W5Cr4 (I4/mmm)

W5Cr4 was modelled from V5Cr4 (I4/mmm) by replacing V by W.

Method
We optimised the atoms and lattice with plane-wave r2SCAN in VASP, keeping the symmetry. We then ran SOGGA (VASP) on the result. For comparison we relaxed it with PBEsol (VASP) and the machine-learned potential SevenNet-0.

Computing times, on virtual CPUs of a shared Intel Xeon server
Method | k-points | One run
r2SCAN (VASP) | 11×11×11 | not given
r2SCAN (GPAW) | 11×11×11 | 11 min on 8 CPUs
PBEsol (VASP) | 11×11×11 | not given
SOGGA (VASP) | 11×11×11 | not given
SCAN (VASP) | 11×11×11 | not given
SevenNet-0 | n/a | under 1 s on 1 CPU
One run is the wall time to compute the 9-atom cell from scratch, at fixed geometry with those k-points, plus any analysis of its bands, orbitals and charges, which differs between methods.

The properties listed below are for a state with no moment on Cr. SOGGA is a GGA for solids, which keeps the gradient expansion to second order. The density of states is a broadened average over interpolated bands, and can be 20% or more from the value at the Fermi level itself.

Structure
The crystal is tetragonal, I4/mmm (No. 139), with a = 9.098 Å, c = 3.043 Å. Its sites are W 2a (0, 0, 0), 8i (0, 0.326, 0); Cr 8h (0.333, 0.333, 0).

Stability
At 0 K, SevenNet-0 finds no imaginary vibration in a supercell of 18 atoms. In r2SCAN it is unstable against its elements.

Properties
Method | Formation energy (eV/atom) | Volume per atom (Å³) | Bulk modulus (GPa) | Density of states at E_F (states/eV per atom)
r2SCAN | 0.198 | 13.99 | n/a | 0.49
PBEsol | 0.077 | 13.79 | n/a | 0.57
SevenNet-0 | −0.098 | 14.38 | 254 | n/a
SOGGA | n/a | n/a | n/a | 0.57

It has no band gap in r2SCAN, and the states at the Fermi level are mainly Cr d and W d.